Relaxed structures: NaVS2

A uniaxial stress strained NaVS2 along [11-20]. Positive strain is tensile. The atoms and the rest of the lattice relaxed, so that the only stress is the imposed one.

NaVS2 (R3m), spin-polarized, not the ground state, unstable to distortion according to a learned potential, relaxed in PBEsol (VASP):
{"group": "R3m", "cell": {"a": 3.506, "c": 19.875}, "sites": [["Na", "3a", 0, 0, 0.8339], ["S", "3a", 0, 0, 0.4024], ["S", "3a", 0, 0, 0.6015], ["V", "3a", 0, 0, 0.0022]]}

NaVS2 (R3m), -2% uniaxial strain along [11-20], spin-polarized, not the ground state, relaxed in PBEsol (VASP):
{"group": "Cm", "cell": {"a": 6.183, "b": 3.436, "c": 6.959, "beta": 107.79}, "sites": [["Na", "2a", 0.1707, 0, 0.4984], ["S", "2a", 0.0985, 0.5, 0.793], ["S", "2a", 0.3946, 0, 0.1952], ["V", "2a", 0.4962, 0.5, 0.9933]]}

NaVS2 (R3m), -1% uniaxial strain along [11-20], spin-polarized, not the ground state, relaxed in PBEsol (VASP):
{"group": "Cm", "cell": {"a": 6.146, "b": 3.471, "c": 6.941, "beta": 107.52}, "sites": [["Na", "2a", 0.1688, 0, 0.4985], ["S", "2a", 0.0983, 0.5, 0.793], ["S", "2a", 0.3961, 0, 0.1952], ["V", "2a", 0.4968, 0.5, 0.9933]]}

NaVS2 (R3m), +1% uniaxial strain along [11-20], spin-polarized, not the ground state, relaxed in PBEsol (VASP):
{"group": "Cm", "cell": {"a": 6.005, "b": 3.541, "c": 6.913, "beta": 106.5}, "sites": [["Na", "2a", 0.3366, 0.5, 0.5016], ["S", "2a", 0.0991, 0.5, 0.8046], ["S", "2a", 0.403, 0, 0.2071], ["V", "2a", 0.0012, 0, 0.0066]]}

NaVS2 (R3m), +2% uniaxial strain along [11-20], spin-polarized, not the ground state, relaxed in PBEsol (VASP):
{"group": "Cm", "cell": {"a": 5.967, "b": 3.576, "c": 6.893, "beta": 106.23}, "sites": [["Na", "2a", 0.3388, 0.5, 0.5015], ["S", "2a", 0.0975, 0.5, 0.8048], ["S", "2a", 0.4033, 0, 0.207], ["V", "2a", 0.0005, 0, 0.0067]]}

NaVS2 (R3m), +2% uniaxial strain along [11-20], other dimensions held, spin-polarized, not the ground state, relaxed in PBEsol (VASP):
{"group": "Cm", "cell": {"a": 6.073, "b": 3.576, "c": 6.927, "beta": 106.99}, "sites": [["Na", "2a", 0.3364, 0.5, 0.5012], ["S", "2a", 0.0991, 0.5, 0.8065], ["S", "2a", 0.4032, 0, 0.2054], ["V", "2a", 0.0013, 0, 0.0068]]}
